Relaxed structures: GeSi11C2

In GeSi11C2, one C atom in 6 (site 1 of 2) was replaced by N, O or P. All runs used one cell of 42 atoms, in which the atoms and the lattice relaxed.

GeSi11C2 (R3m), relaxed in r2SCAN:
{"group": "R3m", "cell": {"a": 3.652, "c": 63.44}, "sites": [["C", "3a", 0, 0, 0.2169], ["C", "3a", 0, 0, 0.6756], ["Ge", "3a", 0, 0, 0.3885], ["Si", "3a", 0, 0, 0.0697], ["Si", "3a", 0, 0, 0.1066], ["Si", "3a", 0, 0, 0.247], ["Si", "3a", 0, 0, 0.3511], ["Si", "3a", 0, 0, 0.5044], ["Si", "3a", 0, 0, 0.5414], ["Si", "3a", 0, 0, 0.6454], ["Si", "3a", 0, 0, 0.787], ["Si", "3a", 0, 0, 0.824], ["Si", "3a", 0, 0, 0.9278], ["Si", "3a", 0, 0, 0.9646]]}

GeSi11C2 (R3m), relaxed in r2SCAN+D3(BJ)-ATM:
{"group": "R3m", "cell": {"a": 3.643, "c": 63.283}, "sites": [["C", "3a", 0, 0, 0.2168], ["C", "3a", 0, 0, 0.6756], ["Ge", "3a", 0, 0, 0.3885], ["Si", "3a", 0, 0, 0.0697], ["Si", "3a", 0, 0, 0.1066], ["Si", "3a", 0, 0, 0.247], ["Si", "3a", 0, 0, 0.3511], ["Si", "3a", 0, 0, 0.5044], ["Si", "3a", 0, 0, 0.5413], ["Si", "3a", 0, 0, 0.6454], ["Si", "3a", 0, 0, 0.787], ["Si", "3a", 0, 0, 0.824], ["Si", "3a", 0, 0, 0.9278], ["Si", "3a", 0, 0, 0.9646]]}

GeSi11C2 (R3m), relaxed in HSE06:
{"group": "R3m", "cell": {"a": 3.642, "c": 63.426}, "sites": [["C", "3a", 0, 0, 0.2169], ["C", "3a", 0, 0, 0.6755], ["Ge", "3a", 0, 0, 0.3884], ["Si", "3a", 0, 0, 0.0698], ["Si", "3a", 0, 0, 0.1066], ["Si", "3a", 0, 0, 0.247], ["Si", "3a", 0, 0, 0.3509], ["Si", "3a", 0, 0, 0.5045], ["Si", "3a", 0, 0, 0.5415], ["Si", "3a", 0, 0, 0.6454], ["Si", "3a", 0, 0, 0.7871], ["Si", "3a", 0, 0, 0.8241], ["Si", "3a", 0, 0, 0.9278], ["Si", "3a", 0, 0, 0.9646]]}

N substituting for C (site 1 of 2) in GeSi11C2 (R3m), 1 in 6, relaxed in r2SCAN:
42
Lattice="5.5747 3.1883 -0.0095 5.6008 -3.2336 -0.019 1.9221 -1.1097 -20.993" pbc="T T T"
C 11.223 -0.117 -20.457
C 3.735 -0.021 -20.438
C 7.536 -0.035 -20.448
Si 7.533 -2.214 -19.892
Si 9.315 1.005 -19.886
Si 5.61 1.056 -19.876
Ge 3.783 -2.172 -17.499
Ge 7.516 -2.204 -17.516
Ge 5.622 1.013 -17.499
Si 5.668 -1.137 -16.613
Si 9.373 -1.125 -16.622
Si 7.484 2.071 -16.613
Si 5.686 -1.147 -14.268
Si 9.374 -1.112 -14.279
Si 7.473 2.063 -14.269
Si 3.8 -0.058 -13.546
Si 7.52 -0.062 -13.369
Si 11.238 -0.09 -13.379
Si 3.805 -0.061 -11.236
Si 7.532 -0.061 -10.989
Si 11.243 -0.101 -10.998
Si 7.598 -2.251 -10.282
Si 3.828 -2.123 -10.212
Si 5.603 0.95 -10.212
Si 8.118 -2.551 -8.051
Si 3.724 -1.585 -7.941
Si 5.084 0.771 -7.941
C 9.342 -1.357 -7.309
C 2.095 -0.975 -7.29
N 5.213 -0.874 -7.215
Si 9.302 -1.144 -5.484
Si 1.89 -1.047 -5.465
Si 5.502 -1.041 -5.474
Si 5.59 -3.222 -4.656
Si 7.435 -0.027 -4.656
Si 3.703 -0.002 -4.442
Si 5.577 -3.212 -2.299
Si 7.42 -0.021 -2.299
Si 3.701 -0.001 -2.152
Si 7.424 -2.151 -1.375
Si 9.289 1.019 -1.377
Si 5.585 1.071 -1.368

N substituting for C (site 1 of 2) in GeSi11C2 (R3m), 1 in 6, relaxed in PBEsol:
42
Lattice="5.5309 3.1412 -0.0104 5.576 -3.2193 -0.0208 1.9186 -1.1077 -20.9933" pbc="T T T"
C 11.154 -0.14 -20.46
C 7.481 -0.062 -20.449
C 3.717 -0.035 -20.437
Si 7.48 -2.207 -19.917
Si 5.569 1.019 -19.899
Si 9.262 0.976 -19.91
Ge 3.769 -2.16 -17.522
Ge 7.477 -2.206 -17.542
Ge 5.584 0.983 -17.522
Si 5.645 -1.148 -16.608
Si 9.324 -1.145 -16.623
Si 7.437 2.025 -16.613
Si 5.666 -1.16 -14.271
Si 9.324 -1.127 -14.285
Si 7.422 2.016 -14.275
Si 3.789 -0.076 -13.542
Si 7.485 -0.089 -13.355
Si 11.179 -0.13 -13.365
Si 3.781 -0.071 -11.227
Si 7.485 -0.076 -10.987
Si 11.168 -0.136 -10.997
Si 7.56 -2.253 -10.269
Si 3.814 -2.112 -10.187
Si 5.565 0.92 -10.187
Si 8.037 -2.529 -8.031
Si 3.701 -1.8 -7.87
Si 5.237 0.862 -7.87
C 9.314 -1.314 -7.343
C 2.048 -1.022 -7.322
N 5.134 -0.853 -7.238
Si 9.257 -1.164 -5.483
Si 1.889 -1.048 -5.462
Si 5.469 -1.046 -5.497
Si 5.577 -3.205 -4.664
Si 7.392 -0.06 -4.664
Si 3.69 -0.019 -4.451
Si 5.54 -3.188 -2.313
Si 7.359 -0.037 -2.313
Si 3.662 -0.003 -2.162
Si 7.376 -2.147 -1.373
Si 5.541 1.05 -1.37
Si 9.221 0.985 -1.38

N substituting for C (site 1 of 2) in GeSi11C2 (R3m), 1 in 6, relaxed in HSE06:
42
Lattice="5.5504 3.1607 -0.0094 5.5883 -3.2264 -0.0188 1.9173 -1.107 -20.9645" pbc="T T T"
C 7.499 -0.051 -20.429
C 11.182 -0.126 -20.438
C 3.726 -0.029 -20.417
Si 7.496 -2.206 -19.881
Si 5.585 1.033 -19.865
Si 9.286 0.99 -19.875
Ge 3.772 -2.165 -17.484
Ge 7.49 -2.203 -17.502
Ge 5.598 0.999 -17.484
Si 5.649 -1.14 -16.587
Si 9.343 -1.137 -16.6
Si 7.455 2.047 -16.59
Si 9.344 -1.123 -14.258
Si 5.668 -1.151 -14.245
Si 7.444 2.039 -14.249
Si 3.789 -0.066 -13.514
Si 11.203 -0.111 -13.356
Si 7.497 -0.076 -13.347
Si 3.791 -0.067 -11.199
Si 7.505 -0.07 -10.974
Si 11.201 -0.121 -10.983
Si 7.573 -2.25 -10.258
Si 3.819 -2.121 -10.18
Si 5.584 0.936 -10.18
Si 8.065 -2.535 -8.022
Si 3.71 -1.735 -7.876
Si 5.195 0.837 -7.876
C 9.322 -1.336 -7.321
C 2.067 -0.996 -7.302
N 5.155 -0.854 -7.22
Si 9.281 -1.165 -5.462
Si 5.485 -1.045 -5.475
Si 1.899 -1.046 -5.443
Si 5.585 -3.215 -4.665
Si 7.414 -0.047 -4.665
Si 3.701 -0.015 -4.441
Si 5.559 -3.2 -2.304
Si 7.388 -0.032 -2.304
Si 3.68 -0.003 -2.151
Si 7.399 -2.15 -1.381
Si 9.252 0.999 -1.386
Si 5.56 1.058 -1.377

O substituting for C (site 1 of 2) in GeSi11C2 (R3m), 1 in 6, relaxed in r2SCAN:
42
Lattice="5.6279 3.2538 0.0152 5.6156 -3.2325 0.0402 1.7649 -0.9946 -20.7627" pbc="T T T"
C 3.926 -0.067 -20.26
C 5.536 -2.864 -20.216
C 7.139 -0.067 -20.213
Si 3.989 -1.885 -19.641
Si 7.084 -1.891 -19.619
Si 5.529 0.802 -19.643
Ge 3.666 -2.052 -17.295
Ge 7.364 -2.049 -17.269
Ge 5.517 1.15 -17.293
Si 1.763 -0.992 -16.468
Si 9.254 -0.971 -16.429
Si 5.509 -0.981 -16.344
Si 1.755 -0.985 -14.107
Si 9.244 -0.964 -14.068
Si 5.498 -0.976 -14.012
Si 3.615 0.113 -13.252
Si 5.492 -3.148 -13.237
Si 7.372 0.116 -13.226
Si 3.613 0.14 -10.9
Si 7.348 0.119 -10.855
Si 11.125 0.094 -10.865
Si 3.628 -2.036 -10.108
Si 7.348 -2.05 -10.025
Si 5.477 1.201 -10.005
Si 8.609 0.893 -7.905
Si 7.623 -2.239 -7.698
Si 5.403 1.584 -7.683
C 1.758 -0.994 -7.278
C 9.159 -0.848 -7.264
O 6.326 -1.553 -6.93
Si 5.815 -1.168 -5.373
Si 9.373 -1.025 -5.355
Si 7.5 2.166 -5.349
Si 3.849 -0.031 -4.766
Si 7.541 0.032 -4.403
Si 11.261 -0.014 -4.396
Si 3.817 -0.026 -2.412
Si 7.534 0.007 -2.073
Si 11.276 -0.011 -2.062
Si 7.6 -2.208 -1.333
Si 3.784 -2.097 -1.318
Si 5.592 1.032 -1.311

O substituting for C (site 1 of 2) in GeSi11C2 (R3m), 1 in 6, relaxed in PBEsol:
42
Lattice="5.6072 3.2363 0.0128 5.5983 -3.2209 0.0327 1.7775 -1.0071 -20.7345" pbc="T T T"
C 5.529 -2.906 -20.187
C 3.935 -0.082 -20.237
C 7.142 -0.066 -20.187
Si 3.974 -1.909 -19.636
Si 7.073 -1.901 -19.614
Si 5.527 0.821 -19.638
Ge 3.67 -2.057 -17.286
Ge 7.355 -2.056 -17.264
Ge 5.511 1.127 -17.28
Si 1.771 -1.002 -16.44
Si 9.238 -0.984 -16.406
Si 5.507 -0.996 -16.316
Si 1.766 -0.996 -14.087
Si 9.229 -0.977 -14.052
Si 5.501 -0.994 -13.987
Si 3.622 0.094 -13.23
Si 7.366 0.098 -13.197
Si 11.1 0.077 -13.191
Si 3.625 0.123 -10.886
Si 7.353 0.103 -10.83
Si 11.112 0.058 -10.836
Si 3.65 -2.04 -10.077
Si 7.351 -2.061 -10.01
Si 5.481 1.157 -9.961
Si 8.571 0.873 -7.89
Si 7.628 -2.244 -7.692
Si 5.395 1.588 -7.653
C 9.14 -0.87 -7.262
C 7.333 2.238 -7.263
O 6.302 -1.534 -6.967
Si 5.79 -1.151 -5.407
Si 9.336 -1.018 -5.355
Si 7.464 2.158 -5.354
Si 3.834 -0.03 -4.776
Si 7.504 0.035 -4.405
Si 11.216 -0.004 -4.407
Si 3.8 -0.03 -2.425
Si 7.501 0.003 -2.084
Si 11.235 -0.012 -2.081
Si 7.574 -2.202 -1.337
Si 3.767 -2.091 -1.32
Si 5.565 1.027 -1.312

O substituting for C (site 1 of 2) in GeSi11C2 (R3m), 1 in 6, relaxed in HSE06 (doubtful: this method may have relaxed the cell to another structure than the given one):
42
Lattice="5.606 3.213 0.0381 5.5822 -3.1717 0.046 1.7019 -1.0308 -20.8932" pbc="T T T"
C 3.61 0.031 -20.356
C 5.456 -3.127 -20.322
C 7.308 0.056 -20.289
Si 3.606 -2.062 -19.785
Si 7.314 -2.057 -19.756
Si 5.472 1.118 -19.772
Ge 3.572 -2.076 -17.407
Ge 7.307 -2.066 -17.372
Ge 5.442 1.126 -17.389
Si 5.429 -1.016 -16.504
Si 9.155 -0.992 -16.456
Si 7.305 2.182 -16.484
Si 5.411 -1.017 -14.165
Si 9.139 -0.985 -14.11
Si 7.29 2.182 -14.142
Si 3.545 0.042 -13.341
Si 7.248 0.048 -13.285
Si 11.011 0.068 -13.261
Si 3.534 0.08 -10.997
Si 7.212 0.057 -10.93
Si 11.018 0.053 -10.908
Si 9.121 1.128 -10.193
Si 7.258 -2.077 -10.064
Si 5.361 1.124 -10.032
Si 8.65 0.926 -7.951
Si 7.59 -2.183 -7.73
Si 5.054 1.284 -7.639
C 8.996 -0.844 -7.268
C 2.267 -0.844 -7.241
O 6.217 -1.598 -6.998
Si 5.764 -1.095 -5.442
Si 1.955 -1.023 -5.395
Si 9.309 -0.968 -5.354
Si 3.853 0.02 -4.631
Si 5.625 -3.193 -4.523
Si 7.487 0.074 -4.453
Si 3.814 0.029 -2.26
Si 5.628 -3.176 -2.186
Si 7.5 0.054 -2.135
Si 3.771 -2.096 -1.342
Si 7.506 -2.109 -1.336
Si 5.628 1.088 -1.298

P substituting for C (site 1 of 2) in GeSi11C2 (R3m), 1 in 6, relaxed in r2SCAN:
42
Lattice="5.5339 3.1949 0 5.5339 -3.195 0 1.8446 -1.065 -21.137" pbc="T T T"
C 5.546 -3.191 -20.559
C 3.676 0.008 -20.559
C 7.381 -0.012 -20.559
Si 7.383 -2.133 -20.001
Si 5.534 1.071 -20.006
Si 9.218 1.062 -20.006
Ge 7.384 -2.133 -17.625
Ge 5.534 1.071 -17.628
Ge 9.218 1.062 -17.628
Si 1.845 -1.065 -16.718
Si 5.534 -1.065 -16.746
Si 9.223 -1.065 -16.718
Si 1.845 -1.066 -14.37
Si 5.533 -1.065 -14.41
Si 9.224 -1.065 -14.37
Si 5.534 -3.18 -13.531
Si 3.702 -0.007 -13.531
Si 7.365 -0.008 -13.531
Si 5.534 -3.174 -11.178
Si 3.707 -0.01 -11.178
Si 7.36 -0.011 -11.178
Si 7.407 -2.147 -10.325
Si 9.195 1.048 -10.326
Si 5.534 1.098 -10.326
Si 7.642 -2.282 -7.997
Si 8.96 0.913 -7.997
Si 5.534 1.369 -7.997
P 5.534 -1.065 -7.453
C 1.845 -1.065 -7.413
C 9.223 -1.065 -7.413
Si 1.845 -1.065 -5.481
Si 9.223 -1.065 -5.481
Si 5.534 -1.065 -5.209
Si 11.068 -0.053 -4.55
Si 3.644 0.026 -4.55
Si 7.424 0.026 -4.55
Si 3.674 0.009 -2.209
Si 7.394 0.009 -2.209
Si 11.068 -0.018 -2.209
Si 3.697 -2.125 -1.336
Si 7.37 -2.125 -1.336
Si 5.534 1.055 -1.336

P substituting for C (site 1 of 2) in GeSi11C2 (R3m), 1 in 6, relaxed in PBEsol:
42
Lattice="5.5096 3.1809 -0.0001 5.5097 -3.181 -0.0001 1.8367 -1.0604 -21.1309" pbc="T T T"
C 5.522 -3.175 -20.549
C 3.66 0.007 -20.549
C 7.347 -0.013 -20.549
Si 7.351 -2.123 -20.012
Si 5.51 1.066 -20.02
Si 9.178 1.057 -20.02
Ge 7.353 -2.125 -17.637
Ge 5.51 1.068 -17.642
Ge 9.176 1.056 -17.642
Si 5.509 -1.06 -16.742
Si 9.184 -1.06 -16.705
Si 7.346 2.12 -16.705
Si 5.509 -1.06 -14.413
Si 9.184 -1.06 -14.363
Si 7.346 2.12 -14.363
Si 5.51 -3.163 -13.515
Si 3.688 -0.009 -13.515
Si 7.331 -0.01 -13.515
Si 5.51 -3.159 -11.168
Si 3.692 -0.011 -11.168
Si 7.327 -0.012 -11.168
Si 7.375 -2.137 -10.304
Si 9.154 1.044 -10.305
Si 5.51 1.093 -10.305
Si 7.62 -2.279 -7.982
Si 8.91 0.903 -7.983
Si 5.51 1.376 -7.982
P 5.509 -1.06 -7.462
C 1.837 -1.061 -7.416
C 9.183 -1.06 -7.417
Si 1.837 -1.061 -5.491
Si 9.183 -1.06 -5.491
Si 5.51 -1.06 -5.215
Si 3.624 0.028 -4.55
Si 11.019 -0.057 -4.55
Si 7.395 0.028 -4.55
Si 3.657 0.009 -2.216
Si 7.362 0.009 -2.216
Si 11.019 -0.019 -2.216
Si 3.682 -2.115 -1.33
Si 7.337 -2.116 -1.33
Si 5.509 1.049 -1.33

P substituting for C (site 1 of 2) in GeSi11C2 (R3m), 1 in 6, relaxed in r2SCAN+D3(BJ)-ATM:
42
Lattice="5.5172 3.1853 0 5.5173 -3.1854 -0.0001 1.8392 -1.0619 -21.0817" pbc="T T T"
C 5.533 -3.181 -20.505
C 3.66 0.01 -20.506
C 7.36 -0.016 -20.505
Si 7.362 -2.127 -19.946
Si 5.517 1.069 -19.95
Si 9.189 1.058 -19.95
Ge 7.362 -2.127 -17.578
Ge 5.517 1.068 -17.58
Ge 9.19 1.059 -17.58
Si 1.839 -1.062 -16.67
Si 5.517 -1.062 -16.7
Si 9.195 -1.062 -16.67
Si 5.517 -1.062 -14.372
Si 1.839 -1.062 -14.331
Si 9.196 -1.062 -14.331
Si 5.518 -3.17 -13.493
Si 3.691 -0.008 -13.493
Si 7.343 -0.008 -13.493
Si 5.517 -3.164 -11.148
Si 3.696 -0.01 -11.148
Si 7.338 -0.011 -11.148
Si 7.385 -2.14 -10.297
Si 9.167 1.045 -10.297
Si 5.517 1.094 -10.297
Si 7.619 -2.275 -7.977
Si 8.933 0.91 -7.977
Si 5.518 1.365 -7.977
C 1.839 -1.062 -7.397
P 5.517 -1.062 -7.436
C 9.196 -1.062 -7.397
Si 1.839 -1.062 -5.469
Si 9.196 -1.062 -5.469
Si 5.517 -1.062 -5.196
Si 11.035 -0.054 -4.54
Si 3.632 0.027 -4.539
Si 7.403 0.027 -4.54
Si 3.663 0.009 -2.206
Si 7.372 0.009 -2.208
Si 11.035 -0.018 -2.208
Si 3.687 -2.119 -1.335
Si 7.347 -2.118 -1.335
Si 5.518 1.052 -1.335

P substituting for C (site 1 of 2) in GeSi11C2 (R3m), 1 in 6, relaxed in HSE06:
42
Lattice="5.5201 3.1871 0 5.52 -3.187 -0.0001 1.8401 -1.0624 -21.1256" pbc="T T T"
C 5.531 -3.182 -20.552
C 3.669 0.007 -20.552
C 7.361 -0.012 -20.552
Si 7.364 -2.127 -19.999
Si 5.52 1.067 -20.005
Si 9.196 1.06 -20.005
Ge 7.366 -2.128 -17.62
Ge 5.52 1.069 -17.624
Ge 9.195 1.059 -17.624
Si 1.84 -1.063 -16.703
Si 5.52 -1.062 -16.734
Si 9.201 -1.062 -16.703
Si 1.84 -1.063 -14.358
Si 5.52 -1.062 -14.402
Si 9.201 -1.062 -14.359
Si 5.52 -3.171 -13.517
Si 3.694 -0.008 -13.517
Si 7.346 -0.008 -13.517
Si 5.52 -3.165 -11.167
Si 3.699 -0.011 -11.167
Si 7.341 -0.011 -11.167
Si 7.39 -2.142 -10.311
Si 9.171 1.045 -10.311
Si 5.52 1.096 -10.311
Si 7.63 -2.281 -7.986
Si 8.93 0.906 -7.986
Si 5.52 1.374 -7.986
P 5.52 -1.062 -7.452
C 1.84 -1.062 -7.41
C 9.2 -1.062 -7.41
Si 1.84 -1.062 -5.484
Si 9.2 -1.062 -5.484
Si 5.52 -1.062 -5.211
Si 11.04 -0.053 -4.551
Si 3.634 0.027 -4.551
Si 7.406 0.027 -4.551
Si 3.665 0.009 -2.213
Si 7.375 0.009 -2.213
Si 11.04 -0.018 -2.213
Si 3.688 -2.12 -1.336
Si 7.352 -2.12 -1.336
Si 5.52 1.053 -1.336
